Relaxed structures: LaPdGa2

A uniaxial stress strained LaPdGa2 along [001]. Positive strain is tensile. Indices refer to the conventional cell of the ordered crystal (Cmmm). The atoms and the rest of the lattice relaxed, so that the only stress is the imposed one.

LaPdGa2 (Cmmm), -1% uniaxial strain along [001], relaxed in PBE (Quantum ESPRESSO):
{"group": "Cmmm", "cell": {"a": 4.345, "b": 18.535, "c": 4.293}, "sites": [["Ga", "2b", 0, 0.5, 0], ["Ga", "2d", 0, 0, 0.5], ["Ga", "4j", 0, 0.286, 0.5], ["La", "4i", 0, 0.1433, 0], ["Pd", "4j", 0, 0.4221, 0.5]]}

LaPdGa2 (Cmmm), -2% uniaxial strain along [001], relaxed in PBE (Quantum ESPRESSO):
{"group": "Cmmm", "cell": {"a": 4.36, "b": 18.589, "c": 4.249}, "sites": [["Ga", "2b", 0, 0.5, 0], ["Ga", "2d", 0, 0, 0.5], ["Ga", "4j", 0, 0.2859, 0.5], ["La", "4i", 0, 0.1432, 0], ["Pd", "4j", 0, 0.4219, 0.5]]}

LaPdGa2 (Cmmm), -3% uniaxial strain along [001], relaxed in PBE (Quantum ESPRESSO):
{"group": "Cmmm", "cell": {"a": 4.379, "b": 18.65, "c": 4.206}, "sites": [["Ga", "2b", 0, 0.5, 0], ["Ga", "2d", 0, 0, 0.5], ["Ga", "4j", 0, 0.2858, 0.5], ["La", "4i", 0, 0.1431, 0], ["Pd", "4j", 0, 0.4216, 0.5]]}

LaPdGa2 (Cmmm), -3% uniaxial strain along [001], other dimensions held, relaxed in PBE (Quantum ESPRESSO):
{"group": "Cmmm", "cell": {"a": 4.332, "b": 18.487, "c": 4.206}, "sites": [["Ga", "2b", 0, 0.5, 0], ["Ga", "2d", 0, 0, 0.5], ["Ga", "4j", 0, 0.2856, 0.5], ["La", "4i", 0, 0.1435, 0], ["Pd", "4j", 0, 0.4215, 0.5]]}
